Relaxed structures: Te2PtS6

In Te2PtS6, a fraction x of the Te atoms was replaced by Se. Every composition used one cell of 9 atoms with 2 of these sites, and the atoms and the lattice relaxed.

TeSePtS6 (Cm), unstable to distortion according to a learned potential, relaxed in rev-vdW-DF2 (VASP) (doubtful: it relaxed to a cell whose proportions differ from the given one's by over 8%):
{"group": "Cm", "cell": {"a": 11.649, "b": 3.624, "c": 10.259, "beta": 114.35}, "sites": [["Pt", "2a", 0.0023, 0, 0.0056], ["S", "2a", 0.019, 0, 0.7799], ["S", "2a", 0.151, 0.5, 0.0827], ["S", "2a", 0.1526, 0.5, 0.5837], ["S", "2a", 0.3302, 0, 0.3901], ["S", "2a", 0.3515, 0, 0.9305], ["S", "2a", 0.4951, 0.5, 0.2346], ["Se", "2a", 0.1636, 0.5, 0.3294], ["Te", "2a", 0.3347, 0, 0.6636]]}

TeSePtS6 (Cm), unstable to distortion according to a learned potential, relaxed in r2SCAN+D3(BJ) (VASP):
{"group": "Cm", "cell": {"a": 11.682, "b": 3.59, "c": 10.411, "beta": 114.82}, "sites": [["Pt", "2a", 0.4987, 0.5, 0.9944], ["S", "2a", 0.0089, 0, 0.7712], ["S", "2a", 0.1483, 0.5, 0.0789], ["S", "2a", 0.1788, 0.5, 0.6209], ["S", "2a", 0.3364, 0, 0.404], ["S", "2a", 0.3515, 0, 0.9098], ["S", "2a", 0.4775, 0.5, 0.2114], ["Se", "2a", 0.3391, 0, 0.6753], ["Te", "2a", 0.1607, 0.5, 0.3341]]}

Se2PtS6 (C2/m), unstable to distortion according to a learned potential, relaxed in rev-vdW-DF2 (VASP):
{"group": "C2/m", "cell": {"a": 11.669, "b": 3.554, "c": 9.965, "beta": 114.96}, "sites": [["Pt", "2a", 0, 0, 0], ["S", "4i", 0.0018, 0, 0.7611], ["S", "4i", 0.1524, 0.5, 0.0755], ["S", "4i", 0.1611, 0.5, 0.5902], ["Se", "4i", 0.1689, 0.5, 0.3364]]}
